Crystal record: GaTaO4 (Pmc21)

GaTaO4 was built from GaVO4 (Pmc21; itself made from MnO2 by substitution) by replacing V by Ta.

VASP relaxed the cell in PBE, with PBE PAW potentials (O, Ga_d, Ta_pv), a 520 eV cutoff, Gaussian smearing of 0.02 eV. A copy was also relaxed with the machine-learned potential MACE-MPA-0.

Computing times, on virtual CPUs of a shared server
Method | k-points | One run
PBE (VASP) | 9×5×3 | 4 min on 1 CPU
MACE-MPA-0 | n/a | under 1 s on 1 CPU
One run is the wall time to compute the 12-atom cell from scratch, at fixed geometry with those k-points, plus any analysis of its bands, orbitals and charges, which differs between methods.

Orthorhombic, Pmc21 (No. 26), with a = 3.037 Å, b = 5.015 Å, c = 9.993 Å
O 2b (1/2, 0.624, 0.267), 2a (0, 0.126, 0.228), 2b (1/2, 0.086, 0.972), 2a (0, 0.500, 0.047)
Ta 2b (1/2, 0.333, 0.134)
Ga 2a (0, 0.173, 0.852)

Ta has 6 O at 1.94 to 2.07 Å; Ga has 5 O at 1.94 to 2.02 Å.

Property | PBE | MACE-MPA-0
Band gap (eV) | 2.93 | n/a
Formation energy (eV/atom) | −2.343 | n/a
Volume per atom (Å³) | 12.68 | 12.64
Bulk modulus (GPa) | n/a | 79
Harmonic-mean electron mass (m_e) | 0.778 | n/a
Harmonic-mean hole mass (m_e) | 2.47 | n/a

In PBE the gap is direct; the valence edge is mainly O p.

A sample of this composition has been made, with a cell that fits P2/c (Wei et al., 2022).

At 0 K, MACE-MPA-0 finds no imaginary vibration in a supercell of 48 atoms.